Relaxed structures: Hf4TiZn5

Films of Hf4TiZn5 with (110) faces were cut to different thicknesses. Each has the bulk's composition, and bare surfaces. The in-plane lattice was held at the bulk's, and all atoms relaxed.

Hf4TiZn5 (P4/mmm), relaxed in PBEsol:
{"group": "P4/mmm", "cell": {"a": 3.221, "c": 16.192}, "sites": [["Hf", "2g", 0, 0, 0.1936], ["Hf", "2g", 0, 0, 0.3979], ["Ti", "1a", 0, 0, 0], ["Zn", "1d", 0.5, 0.5, 0.5], ["Zn", "2h", 0.5, 0.5, 0.0894], ["Zn", "2h", 0.5, 0.5, 0.2955]]}

The (110) surface of Hf4TiZn5 (P4/mmm), 4.6 Å film, relaxed in r2SCAN (doubtful: the cell's symmetry or starting geometry may have kept it from a lower structure):
20
Lattice="16.3026 0 0 0 4.5861 0 0 0 15.2773" pbc="T T F"
Zn 4.629 0 6.143
Zn 11.674 0 6.143
Zn 1.511 0 6.251
Zn 14.791 0 6.251
Hf 3.142 2.293 6.609
Hf 13.16 2.293 6.609
Zn 8.151 0 6.687
Hf 6.195 2.293 6.651
Hf 10.108 2.293 6.651
Ti 0 2.293 6.838
Ti 0 0 8.439
Hf 6.195 0 8.626
Hf 10.108 0 8.626
Zn 8.151 2.293 8.59
Hf 3.142 0 8.668
Hf 13.16 0 8.668
Zn 1.511 2.293 9.026
Zn 14.791 2.293 9.026
Zn 4.629 2.293 9.134
Zn 11.674 2.293 9.134

The (110) surface of Hf4TiZn5 (P4/mmm), 4.6 Å film, relaxed in PBEsol:
20
Lattice="16.192 0 0 0 4.5548 0 0 0 15.2773" pbc="T T F"
Zn 4.603 0 6.118
Zn 11.589 0 6.118
Zn 1.488 0 6.176
Zn 14.704 0 6.176
Zn 8.096 0 6.621
Hf 3.109 2.277 6.699
Hf 6.179 2.277 6.678
Hf 10.013 2.277 6.678
Hf 13.083 2.277 6.699
Ti 0 2.277 6.929
Ti 0 0 8.349
Hf 3.109 0 8.578
Hf 6.179 0 8.599
Hf 10.013 0 8.599
Hf 13.083 0 8.578
Zn 8.096 2.277 8.656
Zn 1.488 2.277 9.101
Zn 14.704 2.277 9.101
Zn 4.603 2.277 9.159
Zn 11.589 2.277 9.159

The (110) surface of Hf4TiZn5 (P4/mmm), 6.8 Å film, relaxed in r2SCAN:
30
Lattice="16.3026 0 0 0 4.5861 0 0 0 17.5546" pbc="T T F"
Zn 1.463 0 6.446
Zn 4.82 0 6.439
Zn 11.482 0 6.439
Zn 14.839 0 6.446
Zn 8.151 0 6.466
Hf 3.175 2.293 6.487
Hf 6.479 2.293 6.506
Hf 9.824 2.293 6.506
Hf 13.127 2.293 6.487
Ti 0 2.293 6.647
Ti 0 0 8.777
Hf 3.154 0 8.777
Hf 6.478 0 8.777
Hf 9.824 0 8.777
Hf 13.148 0 8.777
Zn 1.535 2.293 8.777
Zn 4.81 2.293 8.777
Zn 8.151 2.293 8.777
Zn 11.492 2.293 8.777
Zn 14.768 2.293 8.777
Ti 0 2.293 10.908
Hf 6.479 2.293 11.048
Hf 9.824 2.293 11.048
Zn 1.463 0 11.108
Zn 4.82 0 11.115
Zn 8.151 0 11.088
Zn 11.482 0 11.115
Zn 14.839 0 11.108
Hf 3.175 2.293 11.067
Hf 13.127 2.293 11.067

The (110) surface of Hf4TiZn5 (P4/mmm), 6.8 Å film, relaxed in PBEsol:
30
Lattice="16.192 0 0 0 4.5548 0 0 0 17.5546" pbc="T T F"
Zn 1.456 0 6.446
Zn 4.763 0 6.36
Zn 11.429 0 6.36
Zn 14.736 0 6.446
Zn 8.096 0 6.491
Hf 3.154 2.277 6.497
Hf 13.038 2.277 6.497
Hf 6.38 2.277 6.588
Hf 9.812 2.277 6.588
Ti 0 2.277 6.688
Ti 0 0 8.777
Hf 3.144 0 8.777
Hf 6.407 0 8.777
Hf 9.785 0 8.777
Hf 13.048 0 8.777
Zn 1.545 2.277 8.777
Zn 4.727 2.277 8.777
Zn 8.096 2.277 8.777
Zn 11.465 2.277 8.777
Zn 14.647 2.277 8.777
Ti 0 2.277 10.866
Hf 6.38 2.277 10.967
Hf 9.812 2.277 10.967
Zn 1.456 0 11.108
Zn 8.096 0 11.064
Zn 14.736 0 11.108
Hf 3.154 2.277 11.058
Hf 13.038 2.277 11.058
Zn 4.763 0 11.195
Zn 11.429 0 11.195

The (110) surface of Hf4TiZn5 (P4/mmm), 9.1 Å film, relaxed in r2SCAN:
40
Lattice="16.3026 0 0 0 4.5861 0 0 0 19.8319" pbc="T T F"
Zn 4.851 0 6.438
Zn 8.151 0 6.44
Zn 11.452 0 6.438
Hf 6.495 2.293 6.443
Hf 9.808 2.293 6.443
Zn 1.461 0 6.488
Zn 14.841 0 6.488
Hf 3.184 2.293 6.462
Hf 13.119 2.293 6.462
Ti 0 2.293 6.595
Hf 3.18 0 8.746
Hf 13.123 0 8.746
Ti 0 0 8.788
Hf 6.497 0 8.76
Hf 9.806 0 8.76
Zn 1.503 2.293 8.801
Zn 4.832 2.293 8.764
Zn 8.151 2.293 8.75
Zn 11.471 2.293 8.764
Zn 14.8 2.293 8.801
Zn 1.503 0 11.031
Zn 14.8 0 11.031
Ti 0 2.293 11.044
Zn 4.832 0 11.068
Zn 8.151 0 11.082
Zn 11.471 0 11.068
Hf 3.18 2.293 11.086
Hf 6.497 2.293 11.072
Hf 9.806 2.293 11.072
Hf 13.123 2.293 11.086
Ti 0 0 13.237
Zn 1.461 2.293 13.344
Zn 14.841 2.293 13.344
Hf 3.184 0 13.37
Hf 6.495 0 13.389
Hf 9.808 0 13.389
Hf 13.119 0 13.37
Zn 4.851 2.293 13.394
Zn 8.151 2.293 13.392
Zn 11.452 2.293 13.394

The (110) surface of Hf4TiZn5 (P4/mmm), 9.1 Å film, relaxed in PBEsol:
40
Lattice="16.192 0 0 0 4.5548 0 0 0 19.8319" pbc="T T F"
Zn 1.444 0 6.486
Zn 4.809 0 6.455
Zn 8.096 0 6.451
Zn 11.383 0 6.455
Zn 14.748 0 6.486
Hf 3.146 2.277 6.5
Hf 6.446 2.277 6.489
Hf 9.746 2.277 6.489
Hf 13.046 2.277 6.5
Ti 0 2.277 6.613
Hf 3.152 0 8.749
Hf 13.04 0 8.749
Ti 0 0 8.771
Hf 6.451 0 8.766
Hf 9.741 0 8.766
Zn 1.476 2.277 8.822
Zn 4.791 2.277 8.782
Zn 8.096 2.277 8.769
Zn 11.401 2.277 8.782
Zn 14.716 2.277 8.822
Zn 1.476 0 11.01
Zn 14.716 0 11.01
Zn 4.791 0 11.05
Zn 8.096 0 11.063
Zn 11.401 0 11.05
Ti 0 2.277 11.061
Hf 3.152 2.277 11.083
Hf 6.451 2.277 11.066
Hf 9.741 2.277 11.066
Hf 13.04 2.277 11.083
Ti 0 0 13.218
Hf 3.146 0 13.332
Hf 6.446 0 13.343
Hf 9.746 0 13.343
Hf 13.046 0 13.332
Zn 1.444 2.277 13.346
Zn 14.748 2.277 13.346
Zn 4.809 2.277 13.377
Zn 8.096 2.277 13.381
Zn 11.383 2.277 13.377
